Relaxed structures: PtCu5

Films of PtCu5 with (001) faces were cut to different thicknesses. Each has the bulk's composition, and bare surfaces. Indices refer to the conventional cell of the ordered crystal (P2/m). On the cubic axes of the simpler crystal in which Cu and Pt aren't told apart, (001) is of the type {111}. The in-plane lattice was held at the bulk's, and all atoms relaxed.

PtCu5 (P2/m), relaxed in r2SCAN (VASP):
{"group": "P2/m", "cell": {"a": 4.373, "b": 2.692, "c": 6.262, "beta": 92.74}, "sites": [["Cu", "1a", 0, 0, 0], ["Cu", "2m", 0.3287, 0, 0.6578], ["Cu", "2n", 0.1633, 0.5, 0.3375], ["Pt", "1e", 0.5, 0.5, 0]]}

The (001) surface of PtCu5 (P2/m), 6.2 Å film, relaxed in r2SCAN (VASP):
6
Lattice="2.6921 0 0 0 4.3729 0 0 0 17.2696" pbc="T T F"
Cu 0 1.263 6.515
Cu 1.346 3.502 6.554
Pt 1.346 1.924 8.635
Cu 0 4.11 8.635
Cu 1.346 0.345 10.716
Cu 0 2.584 10.755

The (001) surface of PtCu5 (P2/m), 6.2 Å film, relaxed in PBEsol (VASP):
6
Lattice="2.6733 0 0 0 4.3602 0 0 0 17.2696" pbc="T T F"
Cu 0 1.25 6.527
Cu 1.337 3.478 6.56
Pt 1.337 1.918 8.635
Cu 0 4.098 8.635
Cu 1.337 0.358 10.71
Cu 0 2.586 10.743

The (001) surface of PtCu5 (P2/m), 12.5 Å film, relaxed in r2SCAN (VASP):
12
Lattice="2.6921 0 0 0 4.3729 0 0 0 23.5172" pbc="T T F"
Cu 0 1.236 6.522
Cu 1.346 3.477 6.544
Pt 1.346 1.916 8.633
Cu 0 4.103 8.635
Cu 1.346 0.368 10.748
Cu 0 2.583 10.771
Cu 0 1.001 12.747
Cu 1.346 3.216 12.769
Pt 1.346 1.669 14.884
Cu 0 3.854 14.883
Cu 1.346 0.108 16.974
Cu 0 2.348 16.995

The (001) surface of PtCu5 (P2/m), 12.5 Å film, relaxed in PBEsol (VASP):
12
Lattice="2.6733 0 0 0 4.3602 0 0 0 23.5172" pbc="T T F"
Cu 0 1.232 6.539
Cu 1.337 3.463 6.564
Pt 1.337 1.909 8.643
Cu 0 4.09 8.646
Cu 1.337 0.364 10.747
Cu 0 2.572 10.773
Cu 0 1.002 12.744
Cu 1.337 3.21 12.77
Pt 1.337 1.665 14.874
Cu 0 3.844 14.871
Cu 1.337 0.111 16.953
Cu 0 2.342 16.979

The (001) surface of PtCu5 (P2/m), 18.7 Å film, relaxed in r2SCAN (VASP):
18
Lattice="2.6921 0 0 0 4.3729 0 0 0 29.7648" pbc="T T F"
Cu 0 1.268 6.518
Cu 1.346 3.507 6.538
Pt 1.346 1.948 8.629
Cu 0 4.134 8.626
Cu 1.346 0.391 10.737
Cu 0 2.609 10.771
Cu 0 1.015 12.742
Cu 1.346 3.238 12.771
Pt 1.346 1.661 14.882
Cu 0 3.847 14.882
Cu 1.346 0.084 16.994
Cu 0 2.306 17.023
Cu 0 0.713 18.994
Cu 1.346 2.931 19.028
Pt 1.346 1.373 21.136
Cu 0 3.56 21.139
Cu 0 2.054 23.246
Cu 1.346 4.187 23.227

The (001) surface of PtCu5 (P2/m), 18.7 Å film, relaxed in PBEsol (VASP):
18
Lattice="2.6733 0 0 0 4.3602 0 0 0 29.7648" pbc="T T F"
Cu 0 1.239 6.549
Cu 1.337 3.469 6.573
Pt 1.337 1.916 8.653
Cu 0 4.097 8.652
Cu 1.337 0.373 10.753
Cu 0 2.582 10.781
Cu 0 1.008 12.753
Cu 1.337 3.22 12.78
Pt 1.337 1.656 14.882
Cu 0 3.836 14.882
Cu 1.337 0.092 16.985
Cu 0 2.304 17.012
Cu 0 0.729 18.983
Cu 1.337 2.939 19.012
Pt 1.337 1.396 21.112
Cu 0 3.575 21.113
Cu 0 2.073 23.216
Cu 1.337 4.203 23.191
